Relaxed structures: MgZnO2

The amount of Al in MgZnO2 was varied, by putting it in place of one Zn atom (site 2 of 2) in cells of 32 and 16 atoms. In each cell the atoms and the lattice relaxed.

MgZnO2 (Cm), relaxed in PBE (VASP):
{"group": "Cm", "cell": {"a": 11.871, "b": 3.303, "c": 5.677, "beta": 118.12}, "sites": [["Mg", "2a", 0.0013, 0, 0.6732], ["Mg", "2a", 0.2519, 0.5, 0.0855], ["O", "2a", 0.0567, 0, 0.3919], ["O", "2a", 0.0616, 0.5, 0.891], ["O", "2a", 0.3069, 0, 0.9761], ["O", "2a", 0.3111, 0.5, 0.4762], ["Zn", "2a", 0.0002, 0.5, 0.1632], ["Zn", "2a", 0.2498, 0, 0.5824]]}

Al substituting for Zn (site 2 of 2) in MgZnO2 (Cm), 12.5% Al, relaxed in PBE (VASP):
32
Lattice="-2.705 -3.303 4.9891 -2.705 3.303 4.9891 -9.2484 3.303 -4.9161" pbc="T T T"
Mg -7.87 3.306 -2.035
Mg -5.127 1.652 -1.617
O -9.322 3.301 -0.681
Zn -3.221 0.009 0.418
Zn -9.16 1.652 0.449
Zn -9.166 4.955 0.472
Zn -6.409 -0.002 0.851
Al -12.393 1.652 0.898
Zn -6.409 3.305 0.851
Zn -12.366 4.955 0.882
O -1.333 0.154 1.362
O -7.414 1.652 1.437
O -4.605 -0.008 1.849
O -10.804 1.652 1.774
O -10.628 4.955 1.87
Mg -4.616 -1.652 2.927
Mg -4.586 1.652 2.918
Mg -10.575 3.3 2.954
Mg -1.835 0.016 3.342
Mg -7.783 1.652 3.394
O -2.821 1.652 3.839
O -8.807 0.017 3.856
O -8.807 3.286 3.856
O -2.848 -1.652 4.015
O -6.047 -1.652 4.278
O -6.003 1.652 4.299
O -12.027 3.305 4.308
Zn -5.926 -0.009 5.407
O -4.038 -0.154 6.351
O -10.099 1.652 6.423
O -7.31 0.008 6.838
Mg -4.54 -0.016 8.332

Al substituting for Zn (site 2 of 2) in MgZnO2 (Cm), 25% Al, relaxed in PBE (VASP):
16
Lattice="-3.2858 -1.6586 -4.941 -5.9894 1.6412 0.0335 2.7157 3.3089 -4.974" pbc="T T T"
O -1.887 1.811 -8.553
O -5.191 1.628 -8.075
Mg -5.191 3.294 -7.015
Mg -2.424 1.67 -6.591
O -3.417 3.325 -6.112
O -3.432 -0.017 -5.921
O -0.648 1.648 -5.694
O -6.616 -0.014 -5.645
Zn -6.484 1.647 -4.53
Zn -0.481 3.29 -4.547
Al -3.721 -0.006 -4.119
Zn -3.687 3.297 -4.126
O -4.624 1.482 -3.579
O -2.124 0.001 -3.236
Mg -1.903 1.639 -2.064
Mg -5.089 1.631 -1.597
